Relaxed structures: Y2ScTe2

In Y2ScTe2, one Y atom in 12 was replaced by Ti or Hf. All runs used one cell of 30 atoms, in which the atoms and the lattice relaxed.

Y2ScTe2 (P4/mbm), relaxed in vdW-DF2 (VASP):
{"group": "P4/mbm", "cell": {"a": 8.342, "c": 4.146}, "sites": [["Sc", "2b", 0, 0, 0.5], ["Te", "4h", 0.1522, 0.3478, 0.5], ["Y", "4g", 0.1525, 0.6525, 0]]}

Y2ScTe2 (P4/mbm), relaxed in r2SCAN+SOC (our DFT code):
{"group": "P4/mbm", "cell": {"a": 8.118, "c": 4.033}, "sites": [["Sc", "2b", 0, 0, 0.5], ["Te", "4h", 0.1507, 0.3493, 0.5], ["Y", "4g", 0.1525, 0.6525, 0]]}

Y2ScTe2 (P4/mbm), relaxed in HSE06 (our DFT code):
{"group": "P4/mbm", "cell": {"a": 8.107, "c": 3.99}, "sites": [["Sc", "2b", 0, 0, 0.5], ["Te", "4h", 0.1492, 0.3508, 0.5], ["Y", "4g", 0.1528, 0.6528, 0]]}

Ti substituting for Y in Y2ScTe2 (P4/mbm), 1 in 12, relaxed in r2SCAN (our DFT code):
{"group": "Amm2", "cell": {"a": 12.024, "b": 11.475, "c": 11.359}, "sites": [["Sc", "4e", 0.5, 0.2491, 0.2511], ["Sc", "8f", 0.1545, 0.2475, 0.7505], ["Te", "2b", 0.5, 0, 0.1507], ["Te", "2b", 0.5, 0, 0.8487], ["Te", "4c", 0.154, 0, 0.8416], ["Te", "4c", 0.167, 0, 0.1501], ["Te", "4e", 0.5, 0.1518, 0.5023], ["Te", "8f", 0.164, 0.1483, 0.5031], ["Ti", "2a", 0, 0, 0.6462], ["Y", "2a", 0, 0, 0.3533], ["Y", "4c", 0.3298, 0, 0.6546], ["Y", "4c", 0.3316, 0, 0.3489], ["Y", "4d", 0, 0.1531, 0.003], ["Y", "8f", 0.3293, 0.1529, 0.9958]]}

Ti substituting for Y in Y2ScTe2 (P4/mbm), 1 in 12, relaxed in PBEsol (our DFT code):
{"group": "Amm2", "cell": {"a": 11.778, "b": 11.354, "c": 11.237}, "sites": [["Sc", "4e", 0.5, 0.2486, 0.2512], ["Sc", "8f", 0.1567, 0.2482, 0.7507], ["Te", "2b", 0.5, 0, 0.1488], ["Te", "2b", 0.5, 0, 0.8505], ["Te", "4c", 0.1528, 0, 0.8421], ["Te", "4c", 0.168, 0, 0.1485], ["Te", "4e", 0.5, 0.1503, 0.5029], ["Te", "8f", 0.1632, 0.1465, 0.5037], ["Ti", "2a", 0, 0, 0.6452], ["Y", "2a", 0, 0, 0.3507], ["Y", "4c", 0.3305, 0, 0.6555], ["Y", "4c", 0.3323, 0, 0.3489], ["Y", "4d", 0, 0.1534, 0.0037], ["Y", "8f", 0.3294, 0.1536, 0.9953]]}

Ti substituting for Y in Y2ScTe2 (P4/mbm), 1 in 12, relaxed in vdW-DF2 (VASP):
{"group": "Amm2", "cell": {"a": 12.471, "b": 11.77, "c": 11.655}, "sites": [["Sc", "4e", 0.5, 0.2491, 0.2516], ["Sc", "8f", 0.1391, 0.245, 0.7502], ["Te", "2b", 0.5, 0, 0.1531], ["Te", "2b", 0.5, 0, 0.8454], ["Te", "4c", 0.1551, 0, 0.8421], ["Te", "4c", 0.1683, 0, 0.1525], ["Te", "4e", 0.5, 0.1544, 0.503], ["Te", "8f", 0.1658, 0.1507, 0.5018], ["Ti", "2a", 0, 0, 0.6523], ["Y", "2a", 0, 0, 0.3548], ["Y", "4c", 0.3286, 0, 0.6548], ["Y", "4c", 0.3318, 0, 0.3498], ["Y", "4d", 0, 0.1542, 0.0046], ["Y", "8f", 0.3289, 0.1521, 0.9924]]}

Ti substituting for Y in Y2ScTe2 (P4/mbm), 1 in 12, relaxed in r2SCAN+SOC (our DFT code):
{"group": "Amm2", "cell": {"a": 12.022, "b": 11.476, "c": 11.359}, "sites": [["Sc", "4e", 0.5, 0.2491, 0.2511], ["Sc", "8f", 0.1545, 0.2474, 0.7504], ["Te", "2b", 0.5, 0, 0.1507], ["Te", "2b", 0.5, 0, 0.8486], ["Te", "4c", 0.154, 0, 0.8418], ["Te", "4c", 0.1671, 0, 0.1502], ["Te", "4e", 0.5, 0.1518, 0.5023], ["Te", "8f", 0.1641, 0.1484, 0.5029], ["Ti", "2a", 0, 0, 0.6462], ["Y", "2a", 0, 0, 0.3533], ["Y", "4c", 0.3297, 0, 0.6547], ["Y", "4c", 0.3317, 0, 0.349], ["Y", "4d", 0, 0.1531, 0.0032], ["Y", "8f", 0.3293, 0.1529, 0.9958]]}

Ti substituting for Y in Y2ScTe2 (P4/mbm), 1 in 12, relaxed in HSE06 (our DFT code):
{"group": "Amm2", "cell": {"a": 11.897, "b": 11.462, "c": 11.329}, "sites": [["Sc", "4e", 0.5, 0.249, 0.2513], ["Sc", "8f", 0.1559, 0.2476, 0.7502], ["Te", "2b", 0.5, 0, 0.1491], ["Te", "2b", 0.5, 0, 0.8501], ["Te", "4c", 0.1531, 0, 0.8427], ["Te", "4c", 0.1672, 0, 0.1488], ["Te", "4e", 0.5, 0.1502, 0.5027], ["Te", "8f", 0.1641, 0.147, 0.5033], ["Ti", "2a", 0, 0, 0.6442], ["Y", "2a", 0, 0, 0.3532], ["Y", "4c", 0.3292, 0, 0.6553], ["Y", "4c", 0.3315, 0, 0.3488], ["Y", "4d", 0, 0.1531, 0.0031], ["Y", "8f", 0.3291, 0.1531, 0.9959]]}

Hf substituting for Y in Y2ScTe2 (P4/mbm), 1 in 12, relaxed in r2SCAN (our DFT code):
{"group": "Amm2", "cell": {"a": 12.021, "b": 11.47, "c": 11.408}, "sites": [["Hf", "2a", 0, 0, 0.6487], ["Sc", "4e", 0.5, 0.2494, 0.2511], ["Sc", "8f", 0.1531, 0.2468, 0.7497], ["Te", "2b", 0.5, 0, 0.1506], ["Te", "2b", 0.5, 0, 0.8483], ["Te", "4c", 0.1579, 0, 0.8454], ["Te", "4c", 0.167, 0, 0.1503], ["Te", "4e", 0.5, 0.1517, 0.5017], ["Te", "8f", 0.1643, 0.1483, 0.5019], ["Y", "2a", 0, 0, 0.351], ["Y", "4c", 0.3295, 0, 0.6538], ["Y", "4c", 0.3317, 0, 0.3485], ["Y", "4d", 0, 0.1529, 0.0023], ["Y", "8f", 0.3297, 0.153, 0.9971]]}

Hf substituting for Y in Y2ScTe2 (P4/mbm), 1 in 12, relaxed in PBEsol (our DFT code):
{"group": "Amm2", "cell": {"a": 11.785, "b": 11.35, "c": 11.286}, "sites": [["Hf", "2a", 0, 0, 0.6484], ["Sc", "4e", 0.5, 0.2491, 0.2512], ["Sc", "8f", 0.1557, 0.2474, 0.7497], ["Te", "2b", 0.5, 0, 0.1488], ["Te", "2b", 0.5, 0, 0.8501], ["Te", "4c", 0.1574, 0, 0.8466], ["Te", "4c", 0.1675, 0, 0.1489], ["Te", "4e", 0.5, 0.15, 0.5022], ["Te", "8f", 0.1641, 0.1469, 0.502], ["Y", "2a", 0, 0, 0.3492], ["Y", "4c", 0.3302, 0, 0.6547], ["Y", "4c", 0.3325, 0, 0.3482], ["Y", "4d", 0, 0.1533, 0.0026], ["Y", "8f", 0.3302, 0.1536, 0.997]]}

Hf substituting for Y in Y2ScTe2 (P4/mbm), 1 in 12, relaxed in vdW-DF2 (VASP):
{"group": "Amm2", "cell": {"a": 12.492, "b": 11.749, "c": 11.714}, "sites": [["Hf", "2a", 0, 0, 0.6556], ["Sc", "4e", 0.5, 0.2497, 0.2514], ["Sc", "8f", 0.1362, 0.2434, 0.7485], ["Te", "2b", 0.5, 0, 0.1533], ["Te", "2b", 0.5, 0, 0.8451], ["Te", "4c", 0.1609, 0, 0.8466], ["Te", "4c", 0.1678, 0, 0.153], ["Te", "4e", 0.5, 0.1541, 0.5017], ["Te", "8f", 0.166, 0.1509, 0.5], ["Y", "2a", 0, 0, 0.3524], ["Y", "4c", 0.3284, 0, 0.6534], ["Y", "4c", 0.3317, 0, 0.3491], ["Y", "4d", 0, 0.1533, 0.0026], ["Y", "8f", 0.3298, 0.1522, 0.996]]}

Hf substituting for Y in Y2ScTe2 (P4/mbm), 1 in 12, relaxed in r2SCAN+SOC (our DFT code):
{"group": "Amm2", "cell": {"a": 12.021, "b": 11.471, "c": 11.406}, "sites": [["Hf", "2a", 0, 0, 0.6488], ["Sc", "4e", 0.5, 0.2494, 0.2511], ["Sc", "8f", 0.153, 0.2468, 0.7497], ["Te", "2b", 0.5, 0, 0.1506], ["Te", "2b", 0.5, 0, 0.8483], ["Te", "4c", 0.1578, 0, 0.8454], ["Te", "4c", 0.167, 0, 0.1503], ["Te", "4e", 0.5, 0.1517, 0.5017], ["Te", "8f", 0.1644, 0.1483, 0.5019], ["Y", "2a", 0, 0, 0.3511], ["Y", "4c", 0.3295, 0, 0.6539], ["Y", "4c", 0.3317, 0, 0.3485], ["Y", "4d", 0, 0.1529, 0.0023], ["Y", "8f", 0.3297, 0.153, 0.9971]]}

Hf substituting for Y in Y2ScTe2 (P4/mbm), 1 in 12, relaxed in HSE06 (our DFT code):
{"group": "Amm2", "cell": {"a": 11.891, "b": 11.456, "c": 11.394}, "sites": [["Hf", "2a", 0, 0, 0.6483], ["Sc", "4e", 0.5, 0.2494, 0.2513], ["Sc", "8f", 0.1547, 0.247, 0.7496], ["Te", "2b", 0.5, 0, 0.1489], ["Te", "2b", 0.5, 0, 0.8499], ["Te", "4c", 0.1578, 0, 0.8469], ["Te", "4c", 0.1671, 0, 0.1487], ["Te", "4e", 0.5, 0.15, 0.5019], ["Te", "8f", 0.1642, 0.1468, 0.5022], ["Y", "2a", 0, 0, 0.35], ["Y", "4c", 0.3294, 0, 0.6543], ["Y", "4c", 0.3315, 0, 0.3483], ["Y", "4d", 0, 0.1531, 0.002], ["Y", "8f", 0.3296, 0.1533, 0.9972]]}
